Relaxed structures: YNbO4

Superlattices of YNbO4 and YTaO4 were built with (001) interfaces. Each has n planes of Nb and then n of Ta, and n was varied. Indices refer to the conventional cell of the ordered crystal (I-4m2). Each stands free: its atoms and lattice relaxed, so the two kinds of layer share one in-plane lattice. The two pure crystals are given unstrained, in the same structure.

YNbO4 (I-4m2), unstable to distortion according to a learned potential, relaxed in PBEsol (GPAW):
{"group": "I-4m2", "cell": {"a": 3.987, "c": 10.903}, "sites": [["Nb", "2c", 0, 0.5, 0.25], ["O", "4e", 0, 0, 0.2245], ["O", "4f", 0, 0.5, 0.071], ["Y", "2a", 0, 0, 0]]}

Y2TaNbO8 (P-4m2), 1 + 1 superlattice, unstable to distortion according to a learned potential, relaxed in PBEsol (GPAW):
{"group": "P-4m2", "cell": {"a": 3.988, "c": 10.938}, "sites": [["Nb", "1c", 0.5, 0.5, 0.5], ["O", "2e", 0, 0, 0.1798], ["O", "2f", 0.5, 0.5, 0.3216], ["O", "2g", 0, 0.5, 0.0257], ["O", "2g", 0, 0.5, 0.4745], ["Ta", "1a", 0, 0, 0], ["Y", "2g", 0, 0.5, 0.2509]]}

Y2TaNbO8 (P-4m2), 2 + 2 superlattice, unstable to distortion according to a learned potential, relaxed in PBEsol (GPAW):
{"group": "P-4m2", "cell": {"a": 3.988, "c": 21.88}, "sites": [["Nb", "2g", 0, 0.5, 0.6246], ["O", "2e", 0, 0, 0.1383], ["O", "2e", 0, 0, 0.3626], ["O", "2f", 0.5, 0.5, 0.1125], ["O", "2f", 0.5, 0.5, 0.3882], ["O", "2g", 0, 0.5, 0.0355], ["O", "2g", 0, 0.5, 0.2153], ["O", "2g", 0, 0.5, 0.5354], ["O", "2g", 0, 0.5, 0.7138], ["Ta", "2g", 0, 0.5, 0.1254], ["Y", "1b", 0.5, 0.5, 0], ["Y", "1c", 0.5, 0.5, 0.5], ["Y", "2e", 0, 0, 0.2509]]}
